V2PdN (R3m)

This crystal was built from Ti2PdN (R3m) by replacing Ti by V.

We optimised the atoms and lattice with plane-wave r2SCAN in our DFT code, keeping the symmetry. For comparison we relaxed it with the hybrid HSE06 (our DFT code).

Computing times, on virtual CPUs of a shared AMD EPYC server
Method | k-points | One run
r2SCAN (our DFT code) | 13×13×13 | 60 s on 1 CPU
r2SCAN+rVV10 (VASP) | 13×13×13 | not given
OFR2 (VASP) | 13×13×13 | not given
HSE06 (our DFT code) | 11×11×11 | 37 s on 6 CPUs
RPA@r2SCAN (VASP) | n/a | not given
One run is the wall time to compute the 4-atom cell from scratch, at fixed geometry with those k-points, plus any analysis of its bands, orbitals and charges, which differs between methods. The RPA's time for a cell covers about twenty starts of its program, on the primitive cell and several k-meshes, which count as one run.

The plasma energy is the unscreened one, from the bands' slopes on the Fermi surface, which was sampled on a fine grid of its own, and not on the k-mesh. It is not the plasmon's energy, which is shifted by transitions between bands. Among metals that have been measured, Drude fits to optical data mostly come within 10% of such values for simple and noble metals. They are up to about 40% lower for transition metals and their compounds, and lower still for strongly correlated ones. The mean over directions is a root mean square. The resistivity is only the part that phonons cause in a perfect, ordered crystal, by the Boltzmann equation with harmonic phonons and no thermal expansion. In tests, half of 74 compounds measured 1.1 to 2 times r2SCAN's value, or 1.2 to 2.1 times PBEsol's, in part from their defects. A quarter measured more, carbides often several times as much, and a few about a third less than was computed. The mean over directions is the inverse of the mean conductivity, and is near a polycrystal's value. HSE06 tends to make a metal's bands too wide and its moments too large, so a GGA is often nearer to measurement.

The crystal is trigonal (R3m). Its primitive cell in extended XYZ format, in Å:
4
Lattice="1.431 2.4785 0 -1.431 2.4785 0 0 -1.6524 6.4835" pbc="T T T"
N 0 1.652 1.125
V 0 0 0.034
V 0 3.305 2.205
Pd 0 1.652 4.373

Method | Formation energy (eV/atom) | Volume per atom (Å³) | Resistivity from phonons at 300 K (mean over directions), in μΩ cm | Drude plasma energy (mean over directions), in eV
r2SCAN | −0.792 | 11.50 | 27.9 | 3.78
HSE06 | −0.782 | 11.32 | n/a | n/a

It has no band gap in r2SCAN, and the states at the Fermi level are mainly V d. It has none in HSE06 either.

At 0 K, r2SCAN finds no imaginary vibration in a supercell of 500 atoms. The RPA's numerical error is about 5 meV per atom in a crystal with a clear gap and 15 in one without, or at times three times that, so it doesn't resolve smaller differences. In RPA@r2SCAN (VASP), at the r2SCAN geometry, this crystal's formation energy from the elements is −0.727 eV/atom.